Relaxed structures: Rb2PtH6

In Rb2PtH6, one Rb atom in 16 was replaced by Sr or Cs. All runs used one cell of 72 atoms, in which the atoms and the lattice relaxed.

Rb2PtH6 (Fm-3m), relaxed in r2SCAN (VASP):
{"group": "Fm-3m", "cell": {"a": 8.496}, "sites": [["H", "24e", 0, 0, 0.1933], ["Pt", "4a", 0, 0, 0], ["Rb", "8c", 0.25, 0.25, 0.25]]}

Sr substituting for Rb in Rb2PtH6 (Fm-3m), 1 in 16, spin-polarized, relaxed in r2SCAN (VASP):
{"group": "F-43m", "cell": {"a": 16.84}, "sites": [["H", "48h", 0.0184, 0.1167, 0.1167], ["H", "48h", 0.0274, 0.1253, 0.6253], ["H", "48h", 0.1186, 0.1186, 0.2144], ["H", "48h", 0.1252, 0.1252, 0.7228], ["Pt", "16e", 0.1167, 0.1167, 0.1167], ["Pt", "16e", 0.1252, 0.1252, 0.6252], ["Rb", "4b", 0, 0, 0.5], ["Rb", "4c", 0.25, 0.25, 0.25], ["Rb", "4d", 0.25, 0.25, 0.75], ["Rb", "24f", 0, 0, 0.2543], ["Rb", "24g", 0.0017, 0.25, 0.75], ["Sr", "4a", 0, 0, 0]]}

Sr substituting for Rb in Rb2PtH6 (Fm-3m), 1 in 16, spin-polarized, relaxed in PBEsol (VASP):
{"group": "F-43m", "cell": {"a": 16.688}, "sites": [["H", "48h", 0.017, 0.1165, 0.1165], ["H", "48h", 0.0264, 0.1253, 0.6252], ["H", "48h", 0.1185, 0.1185, 0.2152], ["H", "48h", 0.1252, 0.1252, 0.7239], ["Pt", "16e", 0.1165, 0.1165, 0.1165], ["Pt", "16e", 0.1252, 0.1252, 0.6252], ["Rb", "4b", 0, 0, 0.5], ["Rb", "4c", 0.25, 0.25, 0.25], ["Rb", "4d", 0.25, 0.25, 0.75], ["Rb", "24f", 0, 0, 0.2543], ["Rb", "24g", 0.0019, 0.25, 0.75], ["Sr", "4a", 0, 0, 0]]}

Cs substituting for Rb in Rb2PtH6 (Fm-3m), 1 in 16, relaxed in r2SCAN (VASP):
{"group": "F-43m", "cell": {"a": 17.063}, "sites": [["Cs", "4a", 0, 0, 0], ["H", "48h", 0.0287, 0.125, 0.625], ["H", "48h", 0.0308, 0.1275, 0.1275], ["H", "48h", 0.125, 0.125, 0.7213], ["H", "48h", 0.1269, 0.1269, 0.2234], ["Pt", "16e", 0.125, 0.125, 0.625], ["Pt", "16e", 0.1272, 0.1272, 0.1272], ["Rb", "4b", 0, 0, 0.5], ["Rb", "4c", 0.25, 0.25, 0.25], ["Rb", "4d", 0.25, 0.25, 0.75], ["Rb", "24f", 0, 0, 0.2501], ["Rb", "24g", 0.0002, 0.25, 0.25]]}

Cs substituting for Rb in Rb2PtH6 (Fm-3m), 1 in 16, relaxed in PBEsol (VASP):
{"group": "F-43m", "cell": {"a": 16.912}, "sites": [["Cs", "4a", 0, 0, 0], ["H", "48h", 0.0276, 0.125, 0.625], ["H", "48h", 0.0296, 0.1272, 0.1272], ["H", "48h", 0.1249, 0.1249, 0.7223], ["H", "48h", 0.1268, 0.1268, 0.2242], ["Pt", "16e", 0.1249, 0.1249, 0.6249], ["Pt", "16e", 0.127, 0.127, 0.127], ["Rb", "4b", 0, 0, 0.5], ["Rb", "4c", 0.25, 0.25, 0.25], ["Rb", "4d", 0.25, 0.25, 0.75], ["Rb", "24f", 0, 0, 0.2501], ["Rb", "24g", 0.0002, 0.25, 0.25]]}

Cs substituting for Rb in Rb2PtH6 (Fm-3m), 1 in 16, relaxed in HSE06 (VASP):
{"group": "F-43m", "cell": {"a": 17.146}, "sites": [["Cs", "4a", 0, 0, 0], ["H", "48h", 0.0294, 0.125, 0.625], ["H", "48h", 0.0314, 0.1273, 0.1273], ["H", "48h", 0.125, 0.125, 0.7206], ["H", "48h", 0.1269, 0.1269, 0.2226], ["Pt", "16e", 0.125, 0.125, 0.625], ["Pt", "16e", 0.1271, 0.1271, 0.1271], ["Rb", "4b", 0, 0, 0.5], ["Rb", "4c", 0.25, 0.25, 0.25], ["Rb", "4d", 0.25, 0.25, 0.75], ["Rb", "24f", 0, 0, 0.2503], ["Rb", "24g", 0.0003, 0.25, 0.25]]}
